Crystal record: Tl2Ti7Cr2O19 (C2/m)

The starting structure is that of Na2Ti9O19 (C2/m), with the Ti on one of its sites replaced by Cr, and Na replaced by Tl.

VASP relaxed the atoms and the lattice in PBE+U, with PBE PAW potentials (O, Ti_pv, Cr_pv, Tl_d), a 520 eV cutoff, Gaussian smearing of 0.05 eV, U = 3.7 eV on Cr d and 6×6×2 k-points along the computed cell's own vectors. r2SCAN was run once at that geometry, with no U, from the same starting spins. Its potential for Cr has the 3p shell in the core. The spins are collinear and spin–orbit coupling is left out, so no moment has an orbital part. An atom's moment is the part within a sphere round it, so the atoms' moments needn't add up to the cell's. In a test, such moments on V to Ni lay typically 0.2 to 0.4 μB from measured ordered moments. In a test, a search of spin orders like the one below ended with antiparallel spins for three in four known antiferromagnets, and with parallel ones for seven in eight ferromagnets.

Computing times, on virtual CPUs of a shared server
Method | k-points | Work | Runs | Total CPU time
PBE+U (VASP) | 6×6×2 | 1 cell of 30 atoms, relaxed | 4 | 9.2 h
r2SCAN (VASP) | 6×6×2 | 1 cell of 30 atoms, fixed geometry | 1 | 4.7 h
A total includes any relaxation, mostly from another method's geometry, and further runs for band edges, spin states, other properties or references, whose cells and meshes can differ.

In a metal, r2SCAN tends to overstate moments. The PBE+U formation energy is against the pure elements, each relaxed by the same method but with no U on Cr. It includes the fitted corrections of Wang et al. (2021) that the Materials Project uses: −0.687 eV for each O and −1.999 eV for each Cr. In a test on known compounds, such values lay typically 0.05 eV per atom from measured enthalpies, and over 0.18 in one case of ten. It doesn't show whether the crystal is stable against other compounds.

The crystal is monoclinic (C2/m). Its 30-atom cell in JSON:
{"lattice_angstrom": [[6.3328, -1.9196, -0.0207], [6.3328, 1.9196, -0.0207], [-4.1925, 0.0, 15.5279]], "species": ["O", "O", "O", "O", "O", "O", "O", "O", "O", "O", "O", "O", "O", "O", "O", "O", "O", "O", "O", "Ti", "Ti", "Ti", "Ti", "Ti", "Ti", "Ti", "Cr", "Cr", "Tl", "Tl"], "fractional": [[0.7499, 0.7499, 0.735], [0.8591, 0.8591, 0.996], [0.9306, 0.9306, 0.2574], [0.6434, 0.6434, 0.8796], [0.0694, 0.0694, 0.7426], [0.1409, 0.1409, 0.004], [0.3566, 0.3566, 0.1204], [0.0818, 0.0818, 0.4081], [0.6256, 0.6256, 0.2933], [0.2501, 0.2501, 0.265], [0.8582, 0.8582, 0.4011], [0.7352, 0.7352, 0.1453], [0.2648, 0.2648, 0.8547], [0.3744, 0.3744, 0.7067], [0.5, 0.5, 0.5], [0.0487, 0.0487, 0.1512], [0.9513, 0.9513, 0.8488], [0.9182, 0.9182, 0.5919], [0.1418, 0.1418, 0.5989], [0.0785, 0.0785, 0.2696], [0.8844, 0.8844, 0.1072], [0.2037, 0.2037, 0.7149], [0.0, 0.0, 0.5], [0.7963, 0.7963, 0.2851], [0.9215, 0.9215, 0.7304], [0.1156, 0.1156, 0.8928], [0.7986, 0.7986, 0.8741], [0.2014, 0.2014, 0.1259], [0.6769, 0.6769, 0.4484], [0.3231, 0.3231, 0.5516]]}

Spin moments in μB, in the same order of atoms:
PBE+U: −0.01 −0.07 0.00 −0.05 0.00 −0.07 −0.05 0.00 0.00 −0.01 0.00 −0.02 −0.02 0.00 0.00 −0.02 −0.02 0.00 0.00 0.01 0.07 0.00 0.00 0.00 0.01 0.07 2.86 2.86 0.00 0.00
r2SCAN: 0.00 −0.04 0.00 −0.01 0.00 −0.04 −0.01 0.00 0.00 0.00 0.00 −0.01 −0.01 0.00 0.00 −0.01 −0.01 0.00 0.00 0.02 0.08 0.01 0.00 0.01 0.02 0.08 2.73 2.73 0.00 0.00

Property | Method and value
Net spin moment of the 30-atom cell | PBE+U gives 5.68 μB, r2SCAN gives 5.67 μB
Formation energy | PBE+U gives −2.883 eV/atom
Volume | PBE+U gives 12.57 Å³ per atom

In PBE+U the state given has parallel spins, and no gap or one of under 0.1 eV. Its spins started with sizes of 0.6 μB on Ti and 4 μB on Cr. The crystal was first relaxed from a start with parallel spins, and one other pattern of signs was then tried at that geometry. The first state is the one given. The other had antiparallel spins that cancel, and lay 21 meV per atom of Cr above it. An order that wasn't tried may lie lower. The relaxation kept the symmetry of the atoms and their starting spins. Any distortions of under 0.02 Å were then averaged out.